Relaxed structures: Zr2Ta2WC5

In Zr2Ta2WC5, one Zr atom in 6 was replaced by Ti or Hf. All runs used one cell of 30 atoms, in which the atoms and the lattice relaxed.

Zr2Ta2WC5 (C2/m), relaxed in r2SCAN:
{"group": "C2/m", "cell": {"a": 5.549, "b": 3.204, "c": 13.186, "beta": 98.06}, "sites": [["C", "2a", 0, 0, 0], ["C", "4i", 0.102, 0.5, 0.8061], ["C", "4i", 0.1976, 0, 0.5919], ["Ta", "4i", 0.1984, 0.5, 0.0963], ["W", "2d", 0, 0.5, 0.5], ["Zr", "4i", 0.1007, 0, 0.3023]]}

Zr2Ta2WC5 (C2/m), relaxed in PBEsol:
{"group": "C2/m", "cell": {"a": 5.513, "b": 3.183, "c": 13.107, "beta": 98.04}, "sites": [["C", "2a", 0, 0, 0], ["C", "4i", 0.1018, 0.5, 0.8058], ["C", "4i", 0.1976, 0, 0.5918], ["Ta", "4i", 0.1985, 0.5, 0.0967], ["W", "2d", 0, 0.5, 0.5], ["Zr", "4i", 0.1006, 0, 0.3022]]}

Zr2Ta2WC5 (C2/m), relaxed in r2SCAN+D3(BJ):
{"group": "C2/m", "cell": {"a": 5.532, "b": 3.193, "c": 13.145, "beta": 98.06}, "sites": [["C", "2a", 0, 0, 0], ["C", "4i", 0.1019, 0.5, 0.806], ["C", "4i", 0.1976, 0, 0.592], ["Ta", "4i", 0.1984, 0.5, 0.0963], ["W", "2d", 0, 0.5, 0.5], ["Zr", "4i", 0.1007, 0, 0.3022]]}

Zr2Ta2WC5 (C2/m), relaxed in HSE06:
{"group": "C2/m", "cell": {"a": 5.528, "b": 3.191, "c": 13.127, "beta": 98.08}, "sites": [["C", "2a", 0, 0, 0], ["C", "4i", 0.1018, 0.5, 0.8055], ["C", "4i", 0.1976, 0, 0.5921], ["Ta", "4i", 0.1983, 0.5, 0.0963], ["W", "2d", 0, 0.5, 0.5], ["Zr", "4i", 0.1008, 0, 0.3028]]}

Zr2Ta2WC5 (C2/m), relaxed in HSEsol+SOC:
{"group": "C2/m", "cell": {"a": 5.499, "b": 3.174, "c": 13.06, "beta": 98.07}, "sites": [["C", "2a", 0, 0, 0], ["C", "4i", 0.1018, 0.5, 0.8055], ["C", "4i", 0.1976, 0, 0.592], ["Ta", "4i", 0.1983, 0.5, 0.0963], ["W", "2d", 0, 0.5, 0.5], ["Zr", "4i", 0.1008, 0, 0.3027]]}

Ti substituting for Zr in Zr2Ta2WC5 (C2/m), 1 in 6, relaxed in r2SCAN:
30
Lattice="4.7832 -2.7616 -0.0007 -4.7828 -2.761 0.0004 1.5959 -0.9214 -13.0157" pbc="T T T"
C 0.001 -3.682 -12.993
C 3.191 -3.683 -12.997
C 1.596 -0.922 -12.997
Ta -1.607 -2.754 -11.731
Ta 1.607 -2.755 -11.736
Ta 4.784 -2.776 -11.736
C -1.557 -4.581 -10.447
C 1.563 -4.584 -10.448
C 0.001 -1.883 -10.447
Ti 0.004 -3.684 -9.201
Zr 3.188 -3.682 -9.061
Zr 1.594 -0.92 -9.061
C 0.001 -5.47 -7.755
C -1.547 -2.788 -7.753
C 1.549 -2.788 -7.755
W -1.509 -4.558 -6.53
W 1.517 -4.557 -6.524
W 0.004 -1.937 -6.53
C -3.186 -3.681 -5.345
C 0 -3.682 -5.286
C 3.19 -3.684 -5.346
Zr -1.594 -2.761 -3.93
Zr 1.594 -2.761 -3.94
Zr 4.783 -2.761 -3.94
C 1.596 -4.603 -2.52
C 0 -1.837 -2.518
C 3.185 -1.843 -2.519
Ta 0.009 -3.687 -1.235
Ta 3.187 -3.673 -1.242
Ta 1.586 -0.924 -1.242

Ti substituting for Zr in Zr2Ta2WC5 (C2/m), 1 in 6, relaxed in PBEsol:
30
Lattice="4.7518 -2.7435 -0.0004 -4.7513 -2.7425 0.0002 1.5848 -0.915 -12.93" pbc="T T T"
C 0.001 -3.658 -12.905
C 3.169 -3.658 -12.911
C 1.585 -0.915 -12.91
Ta 1.584 -2.743 -11.651
Ta 4.751 -2.743 -11.651
Ta -1.586 -2.741 -11.648
C -1.547 -4.552 -10.375
C 1.552 -4.553 -10.375
C 0.001 -1.87 -10.375
Ti 0.005 -3.66 -9.061
Zr 3.169 -3.658 -9.016
Zr 1.585 -0.915 -9.016
C 0.001 -5.44 -7.703
C -1.543 -2.766 -7.698
C 1.544 -2.767 -7.703
W -1.55 -4.559 -6.491
W 1.549 -4.551 -6.488
W 0.005 -1.864 -6.491
C 0.001 -3.658 -5.284
C 3.168 -3.658 -5.305
C 1.584 -0.914 -5.305
Zr -1.585 -2.742 -3.915
Zr 1.584 -2.742 -3.913
Zr 4.751 -2.744 -3.913
C 1.584 -4.571 -2.51
C 0 -1.827 -2.508
C 3.166 -1.829 -2.509
Ta 0.003 -3.659 -1.239
Ta 3.169 -3.658 -1.241
Ta 1.585 -0.915 -1.24

Ti substituting for Zr in Zr2Ta2WC5 (C2/m), 1 in 6, relaxed in r2SCAN+D3(BJ):
30
Lattice="4.7672 -2.7523 -0.0006 -4.7668 -2.7516 0.0003 1.5904 -0.9182 -12.9716" pbc="T T T"
C 3.18 -3.67 -12.953
C 1.59 -0.919 -12.952
C 0.001 -3.669 -12.948
Ta 4.767 -2.761 -11.695
Ta -1.598 -2.746 -11.69
Ta 1.597 -2.748 -11.694
C -1.552 -4.566 -10.411
C 1.557 -4.568 -10.411
C 0.001 -1.877 -10.411
Ti 0.004 -3.671 -9.147
Zr -3.177 -3.669 -9.034
Zr 3.178 -3.67 -9.034
C 0.001 -5.453 -7.731
C -1.543 -2.778 -7.727
C 1.545 -2.778 -7.731
W -1.517 -4.551 -6.509
W 1.521 -4.547 -6.503
W 0.005 -1.915 -6.509
C -3.176 -3.669 -5.326
C 0 -3.669 -5.275
C 3.179 -3.671 -5.326
Zr -1.589 -2.752 -3.921
Zr 1.589 -2.752 -3.926
Zr 4.767 -2.752 -3.926
C 1.591 -4.588 -2.513
C 0 -1.831 -2.512
C 3.175 -1.837 -2.512
Ta 0.007 -3.673 -1.234
Ta 3.178 -3.664 -1.239
Ta 1.584 -0.919 -1.239

Ti substituting for Zr in Zr2Ta2WC5 (C2/m), 1 in 6, relaxed in HSE06:
30
Lattice="4.7676 -2.7526 -0.0002 -4.7676 -2.7527 0.0001 1.5897 -0.9178 -12.9693" pbc="T T T"
C -0.002 -3.669 -12.951
C 3.178 -3.669 -12.954
C 1.589 -0.918 -12.954
Ta 4.765 -2.808 -11.698
Ta -1.632 -2.728 -11.698
Ta 1.636 -2.723 -11.698
C -1.553 -4.566 -10.399
C 1.551 -4.566 -10.399
C -0.001 -1.877 -10.399
Ti -0.002 -3.669 -9.254
Zr 3.176 -3.669 -9.008
Zr 1.587 -0.916 -9.008
C -0.001 -5.45 -7.732
C -1.537 -2.783 -7.736
C 1.541 -2.779 -7.732
W -1.457 -4.512 -6.502
W 1.475 -4.521 -6.497
W 0.001 -1.988 -6.502
C -3.174 -3.671 -5.328
C 3.181 -3.673 -5.328
C -0.003 -3.669 -5.222
Zr 0.002 -5.5 -3.938
Zr -1.583 -2.756 -3.898
Zr 1.586 -2.757 -3.938
C 1.589 -4.587 -2.516
C 0.005 -1.828 -2.516
C 3.174 -1.843 -2.517
Ta 0.027 -3.686 -1.214
Ta 3.173 -3.632 -1.231
Ta 1.553 -0.932 -1.231

Ti substituting for Zr in Zr2Ta2WC5 (C2/m), 1 in 6, relaxed in HSEsol+SOC:
30
Lattice="4.7408 -2.7371 -0.0005 -4.7406 -2.7368 0.0002 1.5812 -0.9129 -12.9001" pbc="T T T"
C -0.001 -3.649 -12.88
C 3.162 -3.649 -12.883
C 1.581 -0.914 -12.883
Ta 4.74 -2.783 -11.635
Ta -1.614 -2.717 -11.633
Ta 1.62 -2.714 -11.634
C -1.542 -4.539 -10.343
C 1.543 -4.54 -10.344
C 0 -1.869 -10.343
Ti 0 -3.649 -9.177
Zr 3.159 -3.649 -8.968
Zr 1.579 -0.911 -8.968
C 0 -5.419 -7.692
C -1.528 -2.767 -7.694
C 1.532 -2.764 -7.692
W -1.466 -4.498 -6.468
W 1.479 -4.503 -6.464
W 0.002 -1.955 -6.468
C 3.162 -3.652 -5.301
C -3.157 -3.649 -5.301
C -0.002 -3.648 -5.207
Zr 0.002 -5.47 -3.913
Zr -1.575 -2.74 -3.883
Zr 1.578 -2.74 -3.913
C 1.581 -4.562 -2.503
C 0.004 -1.818 -2.502
C 3.156 -1.831 -2.503
Ta 0.022 -3.662 -1.211
Ta 3.156 -3.618 -1.225
Ta 1.551 -0.924 -1.225

Hf substituting for Zr in Zr2Ta2WC5 (C2/m), 1 in 6, relaxed in r2SCAN:
30
Lattice="4.8023 -2.7726 0.0002 -4.8019 -2.7719 -0.0001 1.6003 -0.9239 -13.0407" pbc="T T T"
C 0 -3.696 -13.037
C 3.201 -3.696 -13.036
C 1.6 -0.924 -13.036
Ta -1.606 -2.769 -11.781
Ta 1.601 -2.77 -11.781
Ta 4.801 -2.774 -11.781
C -1.59 -4.614 -10.5
C 1.591 -4.615 -10.499
C 0 -1.86 -10.5
Hf 0 -3.696 -9.109
Zr 3.201 -3.696 -9.096
Zr 1.6 -0.923 -9.096
C -0.001 -5.529 -7.733
C -1.589 -2.779 -7.733
C 1.587 -2.779 -7.733
W -1.597 -4.619 -6.524
W 1.597 -4.618 -6.523
W 0 -1.851 -6.524
C 0.001 -3.697 -5.323
C 3.203 -3.697 -5.327
C 1.602 -0.925 -5.327
Zr -1.6 -2.772 -3.943
Zr 1.601 -2.773 -3.944
Zr 4.803 -2.773 -3.944
C 1.601 -4.62 -2.528
C 0 -1.847 -2.528
C 3.201 -1.849 -2.528
Ta 0.003 -3.698 -1.252
Ta 3.203 -3.696 -1.252
Ta 1.601 -0.926 -1.252

Hf substituting for Zr in Zr2Ta2WC5 (C2/m), 1 in 6, relaxed in PBEsol:
30
Lattice="4.7707 -2.7544 0.001 -4.7706 -2.7541 -0.0005 1.5882 -0.917 -12.9666" pbc="T T T"
C -0.002 -3.671 -12.963
C 3.178 -3.671 -12.962
C 1.588 -0.917 -12.963
Ta -1.596 -2.751 -11.71
Ta 1.589 -2.751 -11.709
Ta 4.767 -2.754 -11.709
C -1.582 -4.585 -10.437
C 1.58 -4.585 -10.437
C -0.001 -1.846 -10.437
Hf -0.002 -3.671 -9.053
Zr 3.179 -3.672 -9.048
Zr 1.589 -0.917 -9.048
C -0.002 -5.495 -7.685
C -1.582 -2.759 -7.686
C 1.577 -2.759 -7.685
W 1.594 -4.593 -6.486
W -0.002 -1.831 -6.486
W 3.175 -1.837 -6.486
C 0 -3.673 -5.299
C 3.181 -3.673 -5.295
C 1.591 -0.918 -5.296
Zr -1.591 -2.754 -3.919
Zr 1.59 -2.754 -3.92
Zr 4.771 -2.754 -3.92
C 1.589 -4.59 -2.518
C -0.001 -1.835 -2.518
C 3.18 -1.836 -2.518
Ta 0.003 -3.674 -1.251
Ta 1.591 -0.919 -1.25
Ta 3.182 -3.673 -1.25

Hf substituting for Zr in Zr2Ta2WC5 (C2/m), 1 in 6, relaxed in r2SCAN+D3(BJ):
30
Lattice="4.7867 -2.7636 0.0003 -4.7863 -2.763 -0.0001 1.595 -0.9209 -13.0015" pbc="T T T"
C 0 -3.684 -12.997
C 3.191 -3.684 -12.997
C 1.595 -0.921 -12.997
Ta -1.6 -2.76 -11.745
Ta 1.595 -2.761 -11.745
Ta 4.785 -2.764 -11.745
C -1.585 -4.6 -10.467
C 1.586 -4.6 -10.467
C 0 -1.854 -10.467
Hf 0 -3.684 -9.081
Zr 3.19 -3.684 -9.069
Zr 1.595 -0.921 -9.07
C -0.001 -5.511 -7.711
C -1.584 -2.77 -7.708
C 1.582 -2.77 -7.711
W 1.591 -4.603 -6.504
W 0.003 -1.842 -6.504
W 3.192 -1.845 -6.504
C 0.001 -3.685 -5.308
C 3.192 -3.685 -5.309
C 1.596 -0.922 -5.309
Zr -1.595 -2.763 -3.932
Zr 1.596 -2.764 -3.931
Zr 4.787 -2.764 -3.931
C 1.595 -4.605 -2.522
C 0 -1.842 -2.522
C 3.191 -1.843 -2.522
Ta 0.003 -3.686 -1.249
Ta 3.193 -3.685 -1.249
Ta 1.597 -0.922 -1.249

Hf substituting for Zr in Zr2Ta2WC5 (C2/m), 1 in 6, relaxed in HSE06:
30
Lattice="4.7842 -2.7622 -0.0005 -4.7836 -2.7611 0.0002 1.5957 -0.9213 -12.9893" pbc="T T T"
C 0.002 -3.683 -12.987
C 3.191 -3.683 -12.987
C 1.596 -0.921 -12.986
Ta -1.6 -2.758 -11.735
Ta 1.597 -2.759 -11.736
Ta 4.783 -2.765 -11.736
C -1.586 -4.599 -10.454
C 1.59 -4.6 -10.454
C 0.001 -1.849 -10.454
Hf 0.001 -3.683 -9.068
Zr 3.19 -3.683 -9.054
Zr 1.595 -0.921 -9.053
C 0 -5.512 -7.701
C -1.585 -2.767 -7.698
C 1.585 -2.767 -7.701
W 1.589 -4.599 -6.496
W 0.004 -1.843 -6.496
W 3.193 -1.844 -6.496
C 0.002 -3.683 -5.299
C 3.191 -3.683 -5.303
C 1.596 -0.922 -5.303
Zr -1.594 -2.762 -3.935
Zr 1.596 -2.762 -3.934
Zr 4.785 -2.763 -3.935
C 1.595 -4.603 -2.527
C 0 -1.841 -2.526
C 3.189 -1.842 -2.527
Ta 0.005 -3.685 -1.249
Ta 3.192 -3.682 -1.249
Ta 1.595 -0.923 -1.249

Hf substituting for Zr in Zr2Ta2WC5 (C2/m), 1 in 6, relaxed in HSEsol+SOC:
30
Lattice="4.759 -2.7476 -0.0001 -4.7583 -2.7464 0.0001 1.5866 -0.916 -12.9217" pbc="T T T"
C 0.001 -3.663 -12.919
C 3.173 -3.663 -12.918
C 1.586 -0.916 -12.918
Ta -1.591 -2.744 -11.674
Ta 1.587 -2.745 -11.675
Ta 4.757 -2.749 -11.675
C -1.578 -4.574 -10.4
C 1.58 -4.575 -10.4
C 0.001 -1.84 -10.4
Hf 0 -3.662 -9.02
Zr 3.172 -3.663 -9.008
Zr 1.586 -0.915 -9.008
C 0 -5.482 -7.661
C -1.577 -2.752 -7.66
C 1.576 -2.752 -7.661
W -1.583 -4.579 -6.463
W 1.584 -4.577 -6.463
W 0.002 -1.833 -6.463
C 0.001 -3.663 -5.273
C 3.174 -3.664 -5.275
C 1.588 -0.917 -5.275
Zr -1.586 -2.747 -3.913
Zr 1.587 -2.747 -3.913
Zr 4.759 -2.748 -3.913
C 1.586 -4.578 -2.512
C 0 -1.831 -2.512
C 3.172 -1.832 -2.512
Ta 0.004 -3.665 -1.242
Ta 3.175 -3.663 -1.241
Ta 1.587 -0.918 -1.241
